Relaxed structures: HfZrTi2O8

In HfZrTi2O8, one Ti atom in 4 (site 1 of 2) was replaced by V, Nb or In. All runs used one cell of 24 atoms, in which the atoms and the lattice relaxed.

HfZrTi2O8 (Pmm2), relaxed in PBE:
{"group": "Pmm2", "cell": {"a": 3.906, "b": 3.926, "c": 10.216}, "sites": [["Hf", "1b", 0, 0.5, 0.7386], ["O", "1a", 0, 0, 0.2245], ["O", "1a", 0, 0, 0.795], ["O", "1b", 0, 0.5, 0.5267], ["O", "1b", 0, 0.5, 0.9517], ["O", "1c", 0.5, 0, 0.0673], ["O", "1c", 0.5, 0, 0.4538], ["O", "1d", 0.5, 0.5, 0.2971], ["O", "1d", 0.5, 0.5, 0.6838], ["Ti", "1c", 0.5, 0, 0.2632], ["Ti", "1d", 0.5, 0.5, 0.488], ["Zr", "1a", 0, 0, 0.0104]]}

V substituting for Ti (site 1 of 2) in HfZrTi2O8 (Pmm2), 1 in 4, spin-polarized, relaxed in PBE:
24
Lattice="-3.8795 3.9351 0 -3.8795 -3.9351 0 3.8795 0 10.2077" pbc="T T T"
Zr -3.897 0 0.102
Zr 0.018 0 0.102
O -5.819 0 0.663
O -1.94 0 0.726
O -3.945 0 2.327
O 0.065 0 2.327
V -5.819 0 2.723
Ti -1.94 0 2.688
O -1.94 -1.95 3.019
O -1.94 1.95 3.019
O -5.819 0 4.595
O -1.94 0 4.642
Ti -1.94 -1.953 4.958
Ti -1.94 1.953 4.958
O 0 -1.968 5.366
O 0 1.968 5.366
O -1.94 -1.986 6.972
O -1.94 1.986 6.972
Hf 0 -1.968 7.546
Hf 0 1.968 7.546
O -3.865 0 8.12
O -0.014 0 8.12
O 0 -1.968 9.715
O 0 1.968 9.715

Nb substituting for Ti (site 1 of 2) in HfZrTi2O8 (Pmm2), 1 in 4, spin-polarized, relaxed in PBE:
24
Lattice="-3.9329 3.9567 0 -3.9329 -3.9567 0 3.9329 0 10.2302" pbc="T T T"
Zr -3.917 0 0.065
Zr -0.016 0 0.065
O -5.899 0 0.629
O -1.966 0 0.67
O -3.943 0 2.266
O 0.01 0 2.266
Nb -5.899 0 2.723
Ti -1.966 0 2.691
O -1.966 -1.968 3.041
O -1.966 1.968 3.041
O -5.899 0 4.675
O -1.966 0 4.65
Ti -1.966 -1.929 5.036
Ti -1.966 1.929 5.036
O 0 -1.978 5.411
O 0 1.978 5.411
O -1.966 -1.925 7.026
O -1.966 1.925 7.026
Hf 0 -1.978 7.549
Hf 0 1.978 7.549
O -3.979 0 8.12
O 0.046 0 8.12
O 0 -1.978 9.731
O 0 1.978 9.731

In substituting for Ti (site 1 of 2) in HfZrTi2O8 (Pmm2), 1 in 4, spin-polarized, relaxed in PBE:
24
Lattice="-3.9455 3.9721 0 -3.9455 -3.9721 0 3.9455 0 10.4077" pbc="T T T"
Zr -3.94 0 0.03
Zr -0.006 0 0.03
O -5.918 0 0.532
O -1.973 0 0.626
O -3.837 0 2.199
O -0.108 0 2.199
In -5.918 0 2.719
Ti -1.973 0 2.651
O -1.973 -1.862 3.236
O -1.973 1.862 3.236
O -5.918 0 4.937
O -1.973 0 4.877
Ti -1.973 -1.874 5.152
Ti -1.973 1.874 5.152
O 0 -1.986 5.506
O 0 1.986 5.506
O -1.973 -1.915 7.157
O -1.973 1.915 7.157
Hf 0 -1.986 7.712
Hf 0 1.986 7.712
O -4.006 0 8.234
O 0.06 0 8.234
O 0 -1.986 9.847
O 0 1.986 9.847
